Relaxed structures: TiW2CN2

In TiW2CN2, every W atom was replaced by Mo or Ta. Each began in the structure of TiW2CN2, and the atoms and the lattice relaxed within its symmetry.

TiW2CN2 (P3m1), relaxed in PBEsol:
{"group": "P3m1", "cell": {"a": 2.872, "c": 8.405}, "sites": [["C", "1a", 0, 0, 0.6619], ["N", "1a", 0, 0, 0.0065], ["N", "1a", 0, 0, 0.3303], ["Ti", "1b", "1/3", "2/3", 0.833], ["W", "1b", "1/3", "2/3", 0.1648], ["W", "1b", "1/3", "2/3", 0.5035]]}

TiW2CN2 (P3m1), relaxed in HSE06:
{"group": "P3m1", "cell": {"a": 2.871, "c": 8.423}, "sites": [["C", "1a", 0, 0, 0.6607], ["N", "1a", 0, 0, 0.0082], ["N", "1a", 0, 0, 0.3298], ["Ti", "1b", "1/3", "2/3", 0.8325], ["W", "1b", "1/3", "2/3", 0.1651], ["W", "1b", "1/3", "2/3", 0.5036]]}

TiMo2CN2 (P3m1), spin-polarized, relaxed in PBEsol:
{"group": "P3m1", "cell": {"a": 2.866, "c": 8.343}, "sites": [["C", "1a", 0, 0, 0.662], ["Mo", "1b", "1/3", "2/3", 0.1654], ["Mo", "1b", "1/3", "2/3", 0.5024], ["N", "1a", 0, 0, 0.0055], ["N", "1a", 0, 0, 0.3308], ["Ti", "1b", "1/3", "2/3", 0.8339]]}

TiMo2CN2 (P3m1), spin-polarized, relaxed in HSE06:
{"group": "P3m1", "cell": {"a": 2.864, "c": 8.341}, "sites": [["C", "1a", 0, 0, 0.661], ["Mo", "1b", "1/3", "2/3", 0.1656], ["Mo", "1b", "1/3", "2/3", 0.5025], ["N", "1a", 0, 0, 0.0069], ["N", "1a", 0, 0, 0.331], ["Ti", "1b", "1/3", "2/3", 0.8331]]}

TiTa2CN2 (P3m1), spin-polarized, relaxed in PBEsol:
{"group": "P3m1", "cell": {"a": 2.949, "c": 8.413}, "sites": [["C", "1a", 0, 0, 0.6703], ["N", "1a", 0, 0, 0.0009], ["N", "1a", 0, 0, 0.3297], ["Ta", "1b", "1/3", "2/3", 0.1625], ["Ta", "1b", "1/3", "2/3", 0.5053], ["Ti", "1b", "1/3", "2/3", 0.8313]]}

TiTa2CN2 (P3m1), spin-polarized, relaxed in HSE06:
{"group": "P3m1", "cell": {"a": 2.956, "c": 8.426}, "sites": [["C", "1a", 0, 0, 0.6703], ["N", "1a", 0, 0, 0.0007], ["N", "1a", 0, 0, 0.3301], ["Ta", "1b", "1/3", "2/3", 0.1626], ["Ta", "1b", "1/3", "2/3", 0.5058], ["Ti", "1b", "1/3", "2/3", 0.8305]]}

TiTa2CN2 (P3m1), held on the lattice of TiW2CN2, spin-polarized, relaxed in r2SCAN:
{"group": "P3m1", "cell": {"a": 2.885, "c": 8.459}, "sites": [["C", "1a", 0, 0, 0.6713], ["N", "1a", 0, 0, 0.3302], ["N", "1a", 0, 0, 0.9994], ["Ta", "1b", "1/3", "2/3", 0.1625], ["Ta", "1b", "1/3", "2/3", 0.5053], ["Ti", "1b", "1/3", "2/3", 0.8312]]}

TiTa2CN2 (P3m1), held on the lattice of TiW2CN2, spin-polarized, relaxed in PBEsol:
{"group": "P3m1", "cell": {"a": 2.872, "c": 8.405}, "sites": [["C", "1a", 0, 0, 0.6718], ["N", "1a", 0, 0, 0.3301], ["N", "1a", 0, 0, 0.9989], ["Ta", "1b", "1/3", "2/3", 0.1623], ["Ta", "1b", "1/3", "2/3", 0.5052], ["Ti", "1b", "1/3", "2/3", 0.8317]]}

TiTa2CN2 (P3m1), held on the lattice of TiW2CN2, spin-polarized, relaxed in HSE06:
{"group": "P3m1", "cell": {"a": 2.871, "c": 8.424}, "sites": [["C", "1a", 0, 0, 0.6721], ["N", "1a", 0, 0, 0.3305], ["N", "1a", 0, 0, 0.9986], ["Ta", "1b", "1/3", "2/3", 0.1624], ["Ta", "1b", "1/3", "2/3", 0.5056], ["Ti", "1b", "1/3", "2/3", 0.8309]]}
